Relaxed structures: ScAlTa2O8

In ScAlTa2O8, every Sc atom was replaced by La or Lu. Each began in the structure of ScAlTa2O8, and the atoms and the lattice relaxed within its symmetry.

ScAlTa2O8 (P2/m), relaxed in HSE06 (VASP):
{"group": "P2/m", "cell": {"a": 4.636, "b": 3.06, "c": 9.366, "beta": 91.23}, "sites": [["Al", "1h", 0.5, 0.5, 0.5], ["O", "2m", 0.2895, 0, 0.8937], ["O", "2m", 0.3086, 0, 0.4072], ["O", "2n", 0.1864, 0.5, 0.1683], ["O", "2n", 0.2053, 0.5, 0.6412], ["Sc", "1e", 0.5, 0.5, 0], ["Ta", "2m", 0.0031, 0, 0.7367]]}

ScAlTa2O8 (P2/m), relaxed in r2SCAN (VASP):
{"group": "P2/m", "cell": {"a": 4.638, "b": 3.067, "c": 9.38, "beta": 91.06}, "sites": [["Al", "1h", 0.5, 0.5, 0.5], ["O", "2m", 0.2888, 0, 0.8939], ["O", "2m", 0.3092, 0, 0.4075], ["O", "2n", 0.1882, 0.5, 0.1683], ["O", "2n", 0.2064, 0.5, 0.6406], ["Sc", "1e", 0.5, 0.5, 0], ["Ta", "2m", 0.0025, 0, 0.7366]]}

LaAlTa2O8 (P2/m), unstable to distortion according to a learned potential, relaxed in HSE06 (VASP):
{"group": "P2/m", "cell": {"a": 4.709, "b": 3.142, "c": 9.945, "beta": 90.49}, "sites": [["Al", "1h", 0.5, 0.5, 0.5], ["La", "1e", 0.5, 0.5, 0], ["O", "2m", 0.247, 0, 0.8752], ["O", "2m", 0.3091, 0, 0.4146], ["O", "2n", 0.1902, 0.5, 0.1975], ["O", "2n", 0.209, 0.5, 0.6315], ["Ta", "2m", 0.0005, 0, 0.7171]]}

LuAlTa2O8 (P2/m), relaxed in HSE06 (VASP):
{"group": "P2/m", "cell": {"a": 4.672, "b": 3.104, "c": 9.539, "beta": 90.9}, "sites": [["Al", "1h", 0.5, 0.5, 0.5], ["Lu", "1e", 0.5, 0.5, 0], ["O", "2m", 0.2736, 0, 0.8866], ["O", "2m", 0.3099, 0, 0.4093], ["O", "2n", 0.1862, 0.5, 0.1784], ["O", "2n", 0.2052, 0.5, 0.6371], ["Ta", "2m", 0.0026, 0, 0.7294]]}

LuAlTa2O8 (P2/m), relaxed in r2SCAN (VASP):
{"group": "P2/m", "cell": {"a": 4.671, "b": 3.107, "c": 9.537, "beta": 90.73}, "sites": [["Al", "1h", 0.5, 0.5, 0.5], ["Lu", "1e", 0.5, 0.5, 0], ["O", "2m", 0.2732, 0, 0.8876], ["O", "2m", 0.3105, 0, 0.4095], ["O", "2n", 0.1889, 0.5, 0.1777], ["O", "2n", 0.2062, 0.5, 0.6369], ["Ta", "2m", 0.0019, 0, 0.7299]]}

LuAlTa2O8 (P2/m), held on the lattice of ScAlTa2O8, relaxed in HSE06 (VASP):
{"group": "P2/m", "cell": {"a": 4.636, "b": 3.06, "c": 9.365, "beta": 91.23}, "sites": [["Al", "1h", 0.5, 0.5, 0.5], ["Lu", "1e", 0.5, 0.5, 0], ["O", "2m", 0.2686, 0, 0.8892], ["O", "2m", 0.3135, 0, 0.4095], ["O", "2n", 0.1917, 0.5, 0.178], ["O", "2n", 0.2054, 0.5, 0.6364], ["Ta", "2m", 0.0013, 0, 0.7295]]}

LuAlTa2O8 (P2/m), held on the lattice of ScAlTa2O8, relaxed in r2SCAN (VASP):
{"group": "P2/m", "cell": {"a": 4.638, "b": 3.067, "c": 9.38, "beta": 91.06}, "sites": [["Al", "1h", 0.5, 0.5, 0.5], ["Lu", "1e", 0.5, 0.5, 0], ["O", "2m", 0.2679, 0, 0.8903], ["O", "2m", 0.3133, 0, 0.4099], ["O", "2n", 0.1942, 0.5, 0.1776], ["O", "2n", 0.2068, 0.5, 0.6366], ["Ta", "2m", 0.0008, 0, 0.7299]]}
